Relaxed structures from a DFT study of Ta on Li's site in LiNbO3 (R3c)

They can include metastable forms and reference structures, such as a clean host or a free molecule. Learned potentials proposed many of the starting structures, and made any amorphous part.

A periodic cell (Li37Nb38O114Ta, charge +3, atomic moments summing to 0.9 μB), relaxed in r2SCAN:
190
Lattice="7.7065 10.3818 4.6279 12.8441 -1.4831 -4.6279 -5.1376 11.8649 -4.6279" pbc="T T T"
Ta 7.698 10.371 -9.219
O 8.298 9.034 -7.778
O 6.196 10.548 -7.807
O 8.591 11.62 -7.805
Li 5.146 8.915 -6.985
Li 10.249 8.878 -6.977
Li 7.727 13.335 -6.97
Nb 10.304 5.927 -6.226
Nb 2.564 10.347 -6.228
Nb 7.718 10.364 -6.154
Nb 10.266 14.846 -6.226
O 12.158 3.006 -5.366
O 6.821 5.741 -5.362
O 11.968 5.745 -5.356
O 4.45 7.478 -5.36
O 9.59 7.479 -5.392
O 1.575 9.004 -5.356
O 6.725 8.995 -5.371
O 11.856 9.006 -5.374
O -0.885 10.215 -5.357
O 4.262 10.196 -5.39
O 9.407 10.214 -5.378
O 1.891 11.908 -5.365
O 7.01 11.925 -5.397
O 12.167 11.909 -5.376
O 4.141 13.458 -5.372
O 9.282 13.451 -5.397
O 6.821 14.645 -5.374
O 11.951 14.644 -5.356
O 9.591 16.377 -5.357
O 11.871 17.914 -5.367
O 9.29 4.569 -5.348
Li 10.29 3.005 -4.653
Li 0.038 11.834 -4.657
Li 2.562 7.411 -4.623
Li 7.717 7.398 -4.615
Li 12.853 7.401 -4.623
Li 5.138 11.858 -4.63
Li 10.291 11.87 -4.619
Li 7.709 16.308 -4.623
Li 12.808 16.303 -4.641
Nb 10.133 0.122 -3.987
Nb -2.404 13.413 -3.985
Nb 15.433 17.586 -4.029
Nb 7.736 4.446 -3.931
Nb 12.852 4.438 -3.917
Nb -0.004 8.886 -3.916
Nb 5.122 8.888 -3.921
Nb 10.294 8.874 -3.922
Nb 2.567 13.311 -3.938
Nb 7.72 13.354 -3.931
Nb 12.852 13.365 -3.942
Nb 10.274 17.796 -3.914
O 5.817 1.541 -3.06
O 10.977 1.533 -3.07
O 3.562 3.087 -3.067
O 8.701 3.066 -3.064
O 13.866 3.072 -3.062
O 11.172 4.255 -3.054
O 3.262 5.997 -3.059
O 8.402 5.977 -3.051
O 6.139 7.535 -3.061
O 11.278 7.516 -3.054
O -1.692 8.704 -3.057
O 8.608 8.708 -3.065
O 13.739 8.717 -3.062
O 0.683 10.433 -3.056
O 5.825 10.434 -3.071
O 10.965 10.423 -3.066
O 16.116 10.423 -3.061
O -1.593 11.97 -3.065
O 3.561 11.97 -3.056
O 8.711 11.976 -3.076
O 13.854 11.965 -3.06
O 0.885 13.157 -3.07
O 6.041 13.155 -3.069
O 11.184 13.156 -3.064
O 16.316 13.159 -3.063
O 3.256 14.87 -3.052
O 8.412 14.88 -3.058
O 13.544 14.876 -3.051
O 0.995 16.426 -3.067
O 6.154 16.4 -3.076
O 11.275 16.433 -3.062
O 3.46 17.6 -3.054
O 13.729 17.625 -3.052
O 10.962 19.359 -3.065
O 8.577 -0.146 -3.033
O 6.032 4.266 -3.048
O 13.529 5.977 -3.049
O 0.998 7.538 -3.049
O 3.456 8.72 -3.045
O -1.836 14.89 -3.03
O 16.403 16.38 -3.018
O 8.605 17.62 -3.049
Li 7.674 1.498 -2.277
Li 10.287 5.926 -2.331
Li 15.364 5.9 -2.327
Li 0.014 5.987 -2.332
Li 5.155 5.959 -2.315
Li 2.569 10.368 -2.342
Li 7.714 10.374 -2.333
Li 12.823 10.369 -2.321
Li 0.048 14.835 -2.28
Li 5.163 14.797 -2.332
Li 10.292 14.827 -2.347
Li 15.419 14.785 -2.275
Li 7.75 19.242 -2.318
Nb 0.109 3.119 -1.758
Nb 5.168 3.007 -1.665
Nb 17.813 7.415 -1.746
Nb 15.357 11.859 -1.666
Nb 2.607 16.267 -1.672
Nb 12.896 16.384 -1.66
Nb 5.232 20.659 -1.737
Nb 10.286 2.945 -1.619
Nb 2.571 7.412 -1.605
Nb 7.715 7.411 -1.617
Nb 12.855 7.405 -1.612
Nb -0.027 11.856 -1.632
Nb 5.149 11.855 -1.626
Nb 10.283 11.859 -1.63
Nb 7.705 16.305 -1.616
O 4.122 1.572 -0.778
O 14.538 7.221 -0.752
O 7.027 8.954 -0.759
O 19.657 10.408 -0.756
O 9.288 10.495 -0.762
O 6.827 11.681 -0.761
O 11.966 11.665 -0.754
O 17.128 11.68 -0.783
O 4.472 13.404 -0.752
O 1.57 14.948 -0.756
O 11.869 14.961 -0.755
O 9.388 16.136 -0.75
O 1.845 17.851 -0.769
O 1.744 0.051 -0.74
O 1.675 2.787 -0.734
O 6.798 2.772 -0.745
O 4.452 4.494 -0.736
O 9.569 4.473 -0.741
O 1.568 6.045 -0.748
O 11.857 6.045 -0.739
O 6.709 6.053 -0.746
O 4.247 7.232 -0.731
O 9.389 7.224 -0.735
O 12.169 8.94 -0.73
O 17.318 8.946 -0.737
O 1.88 8.954 -0.744
O 4.146 10.495 -0.748
O 14.449 10.483 -0.74
O 1.68 11.695 -0.747
O 9.606 13.398 -0.75
O 14.748 13.39 -0.749
O 6.721 14.941 -0.738
O 4.244 16.144 -0.732
O 7.034 17.852 -0.739
O 4.108 19.442 -0.684
Li 5.153 8.904 -0.085
Li 10.271 8.901 -0.076
Li 7.728 13.328 -0.091
Li 2.588 13.377 -0.053
Li 7.684 4.438 -0.023
Li 2.57 4.5 0.001
Li 15.381 8.857 0.004
Li 12.862 13.329 -0.044
Li 5.186 17.787 -0.006
Nb 10.272 5.86 0.65
Nb 2.52 10.444 0.634
Nb 10.395 14.858 0.608
Nb 5.146 5.929 0.703
Nb 7.715 10.377 0.672
Nb 12.85 10.375 0.69
Nb 5.148 14.824 0.698
O 3.467 5.748 1.58
O 10.955 7.382 1.637
O 5.836 7.471 1.594
O 3.531 9.004 1.558
O 8.706 9.019 1.563
O 13.842 9.015 1.58
O 6.037 10.199 1.556
O 11.167 10.196 1.575
O 8.4 11.915 1.559
O 6.14 13.457 1.591
O 8.628 14.679 1.555
O 5.829 16.365 1.582
Li 7.723 7.401 2.232
Li 5.15 11.87 2.232
Li 10.295 11.859 2.217
O 6.842 8.846 3.866

A periodic cell (Li15Nb16O48Ta, charge +4), relaxed in r2SCAN:
80
Lattice="-5.1376 -8.8986 0 -10.2753 0 0 -5.1376 -2.9662 -9.2559" pbc="T T T"
Nb -12.864 -10.388 -8.498
Nb -17.993 -10.344 -8.502
Nb -15.394 -5.929 -8.497
Nb -10.265 -5.916 -8.538
O -12.175 -8.835 -7.67
O -6.811 -6.107 -7.671
O -11.856 -2.822 -7.664
O -14.55 -10.558 -7.633
O -9.36 -10.528 -7.616
O -17.293 -8.803 -7.641
O -14.414 -7.305 -7.627
O -9.309 -7.288 -7.614
O -11.951 -6.084 -7.63
O -14.719 -4.417 -7.612
O -9.583 -4.395 -7.618
O -6.762 -2.825 -7.598
Li -15.418 -8.89 -7.282
Li -10.322 -8.94 -6.962
Li -7.653 -4.456 -6.957
Li -12.863 -4.375 -6.967
Nb -7.782 -7.408 -6.273
Nb -12.803 -7.326 -6.289
Nb -10.248 -3.007 -6.272
Nb -5.142 -2.96 -6.27
O -8.4 -5.845 -5.354
O -11.28 -4.347 -5.356
O -16.175 -10.341 -5.302
O -10.896 -10.292 -5.344
O -13.774 -8.821 -5.315
O -8.642 -8.744 -5.294
O -11.153 -7.578 -5.349
O -16.299 -7.518 -5.306
O -13.544 -5.934 -5.291
O -6.175 -4.277 -5.333
O -13.757 -3.195 -5.332
O -8.659 -3.096 -5.289
Li -5.148 -5.803 -4.701
Li -7.59 -1.535 -4.704
Li -2.677 -1.538 -4.703
Li -10.273 -5.922 -4.572
Nb -15.389 -8.888 -4.309
Nb -10.342 -8.812 -3.959
Nb -7.744 -4.525 -3.955
Nb -12.746 -4.42 -3.961
O -4.252 -4.647 -3.067
O -7.042 -2.877 -3.067
O -4.128 -1.343 -3.062
O -11.95 -9.077 -3.009
O -9.601 -7.339 -3.035
O -11.851 -5.799 -3.025
O -6.719 -5.787 -2.993
O -9.391 -4.63 -3.034
O -12.175 -2.902 -3
O -6.632 -9.047 -2.804
O -14.811 -7.52 -2.821
O -9.401 -1.21 -2.816
Li -5.142 -2.957 -2.549
Li -12.793 -7.394 -2.318
Li -7.75 -7.366 -2.322
Li -10.292 -3.015 -2.317
Nb -5.06 -5.724 -1.674
Nb -7.588 -1.639 -1.67
Nb -2.78 -1.494 -1.675
Nb -10.281 -5.924 -1.581
Ta -15.429 -8.89 -1.367
O -13.609 -8.87 -0.715
O -8.393 -8.867 -0.685
O -11.321 -7.267 -0.719
O -6.057 -7.331 -0.696
O -8.6 -6.158 -0.713
O -13.772 -6.089 -0.686
O -5.869 -4.351 -0.689
O -10.915 -4.349 -0.719
O -3.57 -2.896 -0.694
O -8.675 -2.819 -0.689
O -11.173 -1.566 -0.692
O -5.985 -1.63 -0.691
Li -10.323 -8.828 -0.007
Li -7.737 -4.508 -0.014
Li -12.771 -4.434 -0.009

A periodic cell (Li15Nb16O48Ta, charge +4), relaxed in HSE06:
80
Lattice="-5.1376 -8.8986 0 -10.2753 0 0 -5.1376 -2.9662 -9.2559" pbc="T T T"
Ta -5.132 -2.962 -9.213
Nb -17.817 -10.329 -8.564
Nb -12.959 -10.265 -8.559
Nb -15.453 -6.091 -8.558
Nb -10.273 -5.93 -8.507
O -9.362 -10.683 -7.786
O -14.836 -4.346 -7.784
O -6.618 -2.771 -7.781
O -12.208 -8.857 -7.656
O -9.254 -7.238 -7.655
O -11.919 -6.17 -7.66
O -6.781 -6.141 -7.662
O -9.655 -4.396 -7.654
O -11.837 -2.793 -7.661
O -14.486 -10.581 -7.628
O -17.325 -8.856 -7.626
O -14.424 -7.258 -7.624
Li -10.264 -8.892 -7.009
Li -12.838 -4.459 -7.015
Li -7.718 -4.443 -7.014
Li -15.408 -8.899 -6.823
Nb -12.84 -7.388 -6.193
Nb -7.727 -7.421 -6.194
Nb -10.26 -2.977 -6.195
Nb -5.137 -2.965 -6.12
O -16.033 -10.351 -5.35
O -13.849 -8.708 -5.353
O -10.931 -10.337 -5.338
O -8.728 -8.731 -5.349
O -16.364 -7.636 -5.344
O -11.199 -7.619 -5.306
O -13.477 -5.872 -5.344
O -8.349 -5.881 -5.313
O -11.28 -4.294 -5.316
O -6.124 -4.297 -5.329
O -13.764 -3.155 -5.331
O -8.627 -3.191 -5.341
Li -12.891 -10.373 -4.698
Li -17.95 -10.336 -4.692
Li -15.389 -5.976 -4.693
Li -10.273 -5.931 -4.698
Nb -15.408 -8.894 -3.915
Nb -10.329 -8.842 -3.93
Nb -7.723 -4.522 -3.933
Nb -12.763 -4.423 -3.933
O -11.905 -9.099 -3.001
O -6.772 -9.129 -3.041
O -14.79 -7.369 -3.035
O -9.644 -7.367 -3.006
O -11.834 -5.756 -3.004
O -6.719 -5.758 -2.994
O -9.344 -4.672 -3.005
O -4.195 -4.653 -3.025
O -12.199 -2.936 -2.998
O -7.061 -2.935 -3.03
O -9.261 -1.305 -3.038
O -4.148 -1.308 -3.024
Li -12.87 -7.431 -2.381
Li -7.673 -7.436 -2.382
Li -10.271 -2.928 -2.38
Li -5.132 -2.963 -2.335
Nb -10.273 -5.927 -1.661
Nb -5.025 -5.804 -1.7
Nb -7.655 -1.642 -1.701
Nb -2.729 -1.444 -1.696
O -13.639 -8.882 -0.718
O -8.335 -8.848 -0.721
O -6.038 -7.373 -0.712
O -11.289 -7.252 -0.724
O -13.776 -6.155 -0.711
O -8.629 -6.146 -0.714
O -10.911 -4.393 -0.72
O -5.757 -4.424 -0.714
O -8.721 -2.788 -0.72
O -3.573 -2.771 -0.719
O -6.093 -1.706 -0.712
O -11.15 -1.54 -0.709
Li -7.642 -4.408 -0.011
Li -2.633 -4.408 -0.011
Li -5.137 -0.071 -0.014

A periodic cell (Li15Nb16O48Ta, charge +3, net moment 1 μB), relaxed in HSE06:
80
Lattice="-5.1376 -8.8986 0 -10.2753 0 0 -5.1376 -2.9662 -9.2559" pbc="T T T"
Li -7.757 -7.378 -9.25
Ta -5.122 -2.959 -9.191
Nb -17.778 -10.345 -8.581
Nb -12.958 -10.254 -8.562
Nb -15.473 -6.122 -8.609
Nb -10.273 -5.926 -8.506
O -9.39 -10.677 -7.773
O -14.851 -4.322 -7.764
O -6.645 -2.77 -7.779
O -9.269 -7.243 -7.654
O -11.918 -6.161 -7.655
O -14.49 -10.579 -7.625
O -17.337 -8.861 -7.6
O -12.204 -8.851 -7.648
O -14.407 -7.252 -7.637
O -6.799 -6.141 -7.633
O -9.647 -4.399 -7.647
O -11.836 -2.82 -7.63
Li -10.254 -8.907 -7.024
Li -12.855 -4.464 -7.023
Li -7.705 -4.44 -7.034
Li -15.413 -8.89 -6.831
Nb -12.851 -7.381 -6.202
Nb -7.708 -7.413 -6.225
Nb -10.264 -2.975 -6.198
Nb -5.119 -2.973 -6.134
O -13.859 -8.704 -5.356
O -16.032 -10.351 -5.345
O -10.945 -10.355 -5.347
O -8.744 -8.715 -5.34
O -16.362 -7.639 -5.335
O -11.213 -7.618 -5.306
O -13.481 -5.866 -5.345
O -8.356 -5.884 -5.326
O -11.274 -4.297 -5.307
O -6.117 -4.303 -5.334
O -8.624 -3.181 -5.345
O -13.757 -3.15 -5.314
Li -12.891 -10.362 -4.712
Li -17.951 -10.315 -4.706
Li -15.388 -5.974 -4.692
Li -10.266 -5.94 -4.713
Nb -10.311 -8.858 -3.96
Nb -7.713 -4.532 -3.966
Nb -15.406 -8.891 -3.909
Nb -12.756 -4.418 -3.925
O -11.919 -9.118 -3.008
O -6.775 -9.125 -3.042
O -14.777 -7.371 -3.029
O -9.647 -7.431 -2.995
O -11.834 -5.763 -3.009
O -6.715 -5.764 -3.005
O -9.33 -4.666 -3.042
O -4.192 -4.656 -3.021
O -12.181 -2.943 -2.986
O -7.061 -2.937 -3.002
O -9.269 -1.307 -3.043
O -4.136 -1.335 -3.033
Li -12.836 -7.433 -2.366
Li -7.672 -7.434 -2.39
Li -10.245 -2.935 -2.376
Li -5.128 -2.972 -2.329
Nb -10.225 -5.914 -1.725
Nb -5.028 -5.805 -1.689
Nb -7.629 -1.629 -1.723
Nb -2.733 -1.442 -1.69
O -13.641 -8.876 -0.708
O -8.352 -8.851 -0.724
O -6.04 -7.369 -0.703
O -11.341 -7.27 -0.672
O -8.595 -6.152 -0.723
O -13.796 -6.14 -0.693
O -10.945 -4.359 -0.668
O -5.765 -4.416 -0.714
O -8.733 -2.757 -0.718
O -3.57 -2.776 -0.71
O -6.082 -1.704 -0.701
O -11.169 -1.528 -0.692
Li -7.655 -4.392 -0.027
Li -5.149 -0.049 -0.018

A periodic cell (Li15Nb16O48Ta, charge +2), relaxed in HSE06:
80
Lattice="-5.1376 -8.8986 0 -10.2753 0 0 -5.1376 -2.9662 -9.2559" pbc="T T T"
Li -15.458 -11.805 -9.25
Li -12.867 -7.469 -9.25
Li -17.922 -7.397 -9.239
Nb -18.021 -10.365 -8.51
Nb -12.828 -10.41 -8.517
Nb -15.394 -5.89 -8.512
Nb -10.275 -5.924 -8.491
O -12.212 -8.864 -7.681
O -6.769 -6.128 -7.682
O -11.861 -2.785 -7.68
O -14.488 -10.593 -7.648
O -9.328 -10.555 -7.592
O -17.356 -8.842 -7.649
O -14.411 -7.23 -7.64
O -9.283 -7.234 -7.611
O -11.909 -6.138 -7.618
O -14.76 -4.432 -7.587
O -9.642 -4.409 -7.61
O -6.752 -2.786 -7.581
Li -15.417 -8.894 -7.18
Li -10.308 -8.911 -6.966
Li -7.685 -4.459 -6.964
Li -12.847 -4.41 -6.965
Nb -12.844 -7.388 -6.24
Nb -7.728 -7.407 -6.233
Nb -10.261 -2.96 -6.245
Nb -5.141 -2.957 -6.244
O -16.121 -10.357 -5.353
O -10.873 -10.322 -5.332
O -13.777 -8.765 -5.338
O -8.66 -8.699 -5.3
O -11.187 -7.628 -5.339
O -16.344 -7.539 -5.333
O -13.49 -5.934 -5.304
O -8.343 -5.853 -5.344
O -11.305 -4.278 -5.342
O -6.166 -4.239 -5.323
O -13.797 -3.202 -5.32
O -8.686 -3.136 -5.297
Li -5.133 -5.832 -4.69
Li -7.63 -1.518 -4.69
Li -2.642 -1.511 -4.699
Li -10.277 -5.918 -4.634
Nb -15.41 -8.888 -4.184
Nb -10.326 -8.837 -3.944
Nb -7.728 -4.497 -3.939
Nb -12.773 -4.421 -3.948
O -11.906 -9.117 -3.018
O -9.662 -7.365 -3.023
O -11.839 -5.735 -3.019
O -6.708 -5.733 -3.008
O -9.34 -4.671 -3.026
O -4.219 -4.652 -3.031
O -12.229 -2.918 -3.013
O -7.066 -2.905 -3.027
O -4.143 -1.311 -3.018
O -6.776 -9.073 -2.887
O -14.75 -7.381 -2.887
O -9.315 -1.322 -2.887
Li -5.142 -2.962 -2.477
Li -12.756 -7.38 -2.327
Li -7.784 -7.336 -2.332
Li -10.301 -3.052 -2.334
Ta -15.422 -8.886 -1.658
Nb -10.282 -5.921 -1.567
Nb -5.057 -5.756 -1.643
Nb -7.61 -1.621 -1.632
Nb -2.756 -1.488 -1.637
O -13.591 -8.868 -0.785
O -6.078 -7.319 -0.774
O -11.174 -1.577 -0.77
O -8.378 -8.885 -0.671
O -11.322 -7.222 -0.721
O -8.64 -6.176 -0.717
O -13.797 -6.091 -0.667
O -10.881 -4.371 -0.722
O -5.809 -4.372 -0.684
O -8.665 -2.797 -0.671
O -3.574 -2.834 -0.678
O -6.036 -1.664 -0.675

A periodic cell (Li15Nb16O48Ta, charge +3, net moment 1 μB), relaxed in HSE06:
80
Lattice="-5.1376 -8.8986 0 -10.2753 0 0 -5.1376 -2.9662 -9.2559" pbc="T T T"
Li -12.78 -7.379 -9.247
Ta -5.136 -2.971 -9.186
Nb -17.802 -10.334 -8.567
Nb -12.971 -10.216 -8.591
Nb -15.465 -6.129 -8.572
Nb -10.27 -5.933 -8.511
O -9.349 -10.664 -7.787
O -14.822 -4.347 -7.788
O -6.599 -2.781 -7.769
O -9.252 -7.241 -7.657
O -11.914 -6.164 -7.664
O -9.645 -4.405 -7.652
O -14.487 -10.602 -7.63
O -17.309 -8.855 -7.63
O -12.174 -8.853 -7.622
O -14.419 -7.276 -7.619
O -6.787 -6.13 -7.631
O -11.842 -2.802 -7.649
Li -10.245 -8.906 -7.023
Li -12.866 -4.465 -7.02
Li -7.706 -4.429 -7.023
Li -15.4 -8.91 -6.839
Nb -12.834 -7.405 -6.203
Nb -7.718 -7.415 -6.202
Nb -10.25 -2.972 -6.205
Nb -5.159 -2.973 -6.143
O -16.027 -10.35 -5.351
O -8.724 -8.74 -5.365
O -13.477 -5.871 -5.364
O -13.778 -3.151 -5.352
O -10.939 -10.346 -5.342
O -13.844 -8.713 -5.341
O -16.361 -7.635 -5.339
O -11.2 -7.606 -5.307
O -8.353 -5.892 -5.303
O -11.269 -4.293 -5.321
O -6.131 -4.305 -5.321
O -8.623 -3.193 -5.337
Li -17.955 -10.351 -4.706
Li -12.886 -10.381 -4.69
Li -15.376 -5.969 -4.709
Li -10.277 -5.929 -4.694
Nb -12.769 -4.422 -3.956
Nb -15.409 -8.899 -3.913
Nb -10.322 -8.85 -3.944
Nb -7.728 -4.526 -3.922
O -11.906 -9.104 -3.006
O -6.775 -9.119 -3.046
O -14.788 -7.373 -3.032
O -9.632 -7.387 -3.041
O -6.735 -5.766 -2.979
O -11.902 -5.742 -2.998
O -9.36 -4.665 -3.018
O -4.222 -4.654 -3.043
O -12.206 -2.918 -3.023
O -7.066 -2.939 -3.026
O -9.269 -1.311 -3.03
O -4.148 -1.316 -3.021
Li -12.862 -7.434 -2.376
Li -7.686 -7.44 -2.379
Li -10.293 -2.946 -2.35
Li -5.136 -2.965 -2.345
Nb -10.293 -5.953 -1.701
Nb -5.021 -5.799 -1.7
Nb -7.651 -1.631 -1.689
Nb -2.725 -1.455 -1.701
O -13.634 -8.88 -0.717
O -8.322 -8.85 -0.725
O -6.029 -7.366 -0.703
O -11.291 -7.295 -0.722
O -13.77 -6.145 -0.715
O -5.755 -4.42 -0.713
O -10.929 -4.301 -0.72
O -8.698 -2.776 -0.7
O -3.57 -2.776 -0.719
O -6.082 -1.701 -0.712
O -11.151 -1.533 -0.719
O -8.593 -6.118 -0.633
Li -2.599 -4.405 -0.039
Li -5.121 -0.058 -0.01

A periodic cell (Li15Nb16O48Ta, charge +4), relaxed in DD-RSH-CAM:
80
Lattice="-5.1376 -8.8986 0 -10.2753 0 0 -5.1376 -2.9662 -9.2559" pbc="T T T"
Ta -5.132 -2.963 -9.216
Nb -17.819 -10.328 -8.565
Nb -12.959 -10.268 -8.56
Nb -15.451 -6.09 -8.559
Nb -10.274 -5.93 -8.509
O -9.356 -10.701 -7.793
O -14.857 -4.342 -7.792
O -6.605 -2.756 -7.789
O -12.231 -8.861 -7.656
O -9.246 -7.215 -7.652
O -11.903 -6.187 -7.656
O -6.765 -6.159 -7.662
O -9.678 -4.401 -7.651
O -11.829 -2.771 -7.661
O -14.467 -10.6 -7.624
O -17.351 -8.863 -7.622
O -14.416 -7.231 -7.621
Li -10.267 -8.886 -7.016
Li -12.832 -4.459 -7.021
Li -7.721 -4.449 -7.021
Li -15.408 -8.898 -6.826
Nb -12.84 -7.388 -6.192
Nb -7.727 -7.421 -6.193
Nb -10.26 -2.977 -6.194
Nb -5.137 -2.964 -6.12
O -16.012 -10.354 -5.35
O -13.856 -8.69 -5.353
O -10.909 -10.342 -5.334
O -8.735 -8.709 -5.345
O -16.376 -7.652 -5.344
O -11.213 -7.636 -5.302
O -13.454 -5.878 -5.34
O -8.327 -5.885 -5.308
O -11.287 -4.272 -5.311
O -6.131 -4.276 -5.325
O -13.779 -3.172 -5.327
O -8.643 -3.209 -5.337
Li -12.894 -10.375 -4.706
Li -17.949 -10.333 -4.701
Li -15.387 -5.977 -4.702
Li -10.273 -5.931 -4.708
Nb -15.408 -8.895 -3.917
Nb -10.331 -8.842 -3.926
Nb -7.722 -4.524 -3.93
Nb -12.763 -4.421 -3.929
O -11.894 -9.114 -2.999
O -6.759 -9.141 -3.041
O -14.807 -7.374 -3.036
O -9.669 -7.37 -3.002
O -11.824 -5.734 -3
O -6.712 -5.741 -2.992
O -9.329 -4.692 -3.001
O -4.181 -4.672 -3.019
O -12.217 -2.939 -2.996
O -7.086 -2.938 -3.023
O -9.257 -1.287 -3.038
O -4.138 -1.286 -3.018
Li -12.871 -7.432 -2.392
Li -7.672 -7.436 -2.392
Li -10.272 -2.927 -2.392
Li -5.132 -2.962 -2.341
Nb -10.273 -5.927 -1.66
Nb -5.022 -5.81 -1.698
Nb -7.661 -1.641 -1.699
Nb -2.726 -1.439 -1.695
O -13.643 -8.89 -0.71
O -8.32 -8.85 -0.723
O -6.03 -7.372 -0.704
O -11.3 -7.231 -0.72
O -13.785 -6.167 -0.714
O -8.641 -6.167 -0.711
O -10.886 -4.394 -0.716
O -5.734 -4.432 -0.712
O -8.727 -2.774 -0.722
O -3.577 -2.748 -0.717
O -6.111 -1.722 -0.71
O -11.155 -1.533 -0.701
Li -7.635 -4.409 -0.017
Li -2.635 -4.403 -0.017
Li -5.14 -0.075 -0.02

A periodic cell (Li15Nb16O48Ta, charge +3, net moment 1 μB), relaxed in DD-RSH-CAM:
80
Lattice="-5.1376 -8.8986 0 -10.2753 0 0 -5.1376 -2.9662 -9.2559" pbc="T T T"
Ta -5.118 -2.965 -9.186
Nb -17.782 -10.336 -8.579
Nb -12.963 -10.263 -8.562
Nb -15.48 -6.119 -8.597
Nb -10.274 -5.927 -8.51
O -9.381 -10.696 -7.78
O -14.866 -4.319 -7.774
O -6.634 -2.756 -7.791
O -9.261 -7.221 -7.656
O -11.904 -6.177 -7.654
O -14.478 -10.595 -7.628
O -17.351 -8.86 -7.605
O -12.229 -8.863 -7.65
O -14.405 -7.23 -7.629
O -6.783 -6.149 -7.625
O -9.67 -4.405 -7.648
O -11.836 -2.791 -7.623
Li -10.26 -8.902 -7.033
Li -12.846 -4.46 -7.028
Li -7.71 -4.445 -7.038
Li -15.411 -8.89 -6.825
Nb -12.852 -7.383 -6.202
Nb -7.713 -7.416 -6.212
Nb -10.264 -2.974 -6.197
Nb -5.119 -2.974 -6.133
O -10.919 -10.356 -5.351
O -13.865 -8.688 -5.353
O -8.745 -8.708 -5.352
O -8.633 -3.192 -5.354
O -16.014 -10.354 -5.343
O -16.376 -7.653 -5.331
O -11.227 -7.637 -5.304
O -13.458 -5.874 -5.339
O -8.329 -5.888 -5.316
O -11.28 -4.275 -5.299
O -6.12 -4.285 -5.339
O -13.77 -3.17 -5.311
Li -12.888 -10.363 -4.719
Li -17.95 -10.318 -4.707
Li -15.386 -5.974 -4.695
Li -10.264 -5.937 -4.725
Nb -7.715 -4.517 -3.952
Nb -15.406 -8.893 -3.907
Nb -10.315 -8.856 -3.949
Nb -12.757 -4.422 -3.922
O -9.318 -4.651 -3.052
O -11.9 -9.126 -3.009
O -6.759 -9.139 -3.035
O -14.799 -7.379 -3.022
O -9.645 -7.431 -3.015
O -11.82 -5.747 -3.006
O -6.709 -5.742 -2.998
O -4.174 -4.677 -3.011
O -12.204 -2.947 -2.986
O -7.069 -2.934 -3.012
O -9.264 -1.291 -3.037
O -4.131 -1.313 -3.027
Li -12.835 -7.435 -2.371
Li -7.666 -7.431 -2.397
Li -10.256 -2.929 -2.38
Li -5.126 -2.972 -2.339
Nb -10.229 -5.921 -1.72
Nb -5.028 -5.814 -1.69
Nb -7.644 -1.635 -1.717
Nb -2.729 -1.438 -1.692
O -13.64 -8.887 -0.703
O -8.338 -8.858 -0.727
O -6.034 -7.369 -0.698
O -11.355 -7.28 -0.674
O -13.81 -6.152 -0.692
O -8.61 -6.165 -0.714
O -5.744 -4.425 -0.715
O -10.941 -4.34 -0.659
O -8.73 -2.752 -0.727
O -3.578 -2.752 -0.714
O -6.106 -1.718 -0.704
O -11.176 -1.521 -0.688
Li -7.649 -4.397 -0.025
Li -2.621 -4.403 -0.002
Li -5.158 -0.058 -0.024

A periodic cell (Li15Nb16O48Ta, charge +2), relaxed in DD-RSH-CAM:
80
Lattice="-5.1376 -8.8986 0 -10.2753 0 0 -5.1376 -2.9662 -9.2559" pbc="T T T"
Li -12.866 -7.474 -9.254
Li -17.919 -7.393 -9.244
Nb -18.024 -10.361 -8.51
Nb -12.83 -10.415 -8.516
Nb -15.389 -5.889 -8.511
Nb -10.276 -5.924 -8.489
O -12.232 -8.873 -7.683
O -6.752 -6.14 -7.684
O -11.858 -2.763 -7.682
O -14.476 -10.609 -7.647
O -9.314 -10.568 -7.585
O -17.374 -8.845 -7.649
O -14.403 -7.213 -7.64
O -9.274 -7.212 -7.606
O -11.894 -6.156 -7.613
O -14.779 -4.438 -7.58
O -9.665 -4.413 -7.605
O -6.747 -2.767 -7.575
Li -15.417 -8.894 -7.195
Li -10.308 -8.912 -6.972
Li -7.684 -4.459 -6.971
Li -12.848 -4.408 -6.972
Nb -12.842 -7.39 -6.238
Nb -7.727 -7.404 -6.232
Nb -10.264 -2.962 -6.243
Nb -5.141 -2.957 -6.242
O -16.1 -10.363 -5.35
O -10.852 -10.326 -5.327
O -13.784 -8.745 -5.336
O -8.665 -8.68 -5.299
O -16.358 -7.554 -5.331
O -11.201 -7.648 -5.335
O -13.47 -5.939 -5.304
O -8.32 -5.855 -5.34
O -11.315 -4.257 -5.337
O -6.173 -4.218 -5.319
O -13.811 -3.218 -5.317
O -8.699 -3.15 -5.298
Li -5.133 -5.828 -4.703
Li -7.627 -1.518 -4.703
Li -2.644 -1.514 -4.713
Li -10.277 -5.919 -4.64
Nb -15.411 -8.887 -4.178
Nb -10.323 -8.84 -3.942
Nb -7.728 -4.494 -3.937
Nb -12.777 -4.422 -3.946
O -11.889 -9.135 -3.018
O -9.681 -7.368 -3.022
O -11.832 -5.716 -3.018
O -6.701 -5.71 -3.008
O -9.327 -4.685 -3.025
O -4.209 -4.669 -3.025
O -12.253 -2.925 -3.012
O -7.087 -2.906 -3.021
O -4.132 -1.294 -3.013
O -6.767 -9.083 -2.877
O -14.763 -7.386 -2.877
O -9.311 -1.309 -2.877
Li -5.142 -2.962 -2.491
Li -12.75 -7.379 -2.333
Li -7.787 -7.33 -2.338
Li -10.305 -3.056 -2.34
Ta -15.421 -8.887 -1.663
Nb -10.282 -5.921 -1.568
Nb -5.058 -5.758 -1.639
Nb -7.612 -1.62 -1.628
Nb -2.754 -1.487 -1.633
O -13.585 -8.87 -0.798
O -6.08 -7.314 -0.789
O -11.178 -1.582 -0.784
O -8.361 -8.893 -0.665
O -11.329 -7.201 -0.721
O -8.654 -6.193 -0.717
O -13.812 -6.102 -0.663
O -10.859 -4.375 -0.721
O -5.789 -4.379 -0.679
O -8.666 -2.779 -0.665
O -3.579 -2.813 -0.673
O -6.052 -1.678 -0.67
Li -10.324 -8.836 0
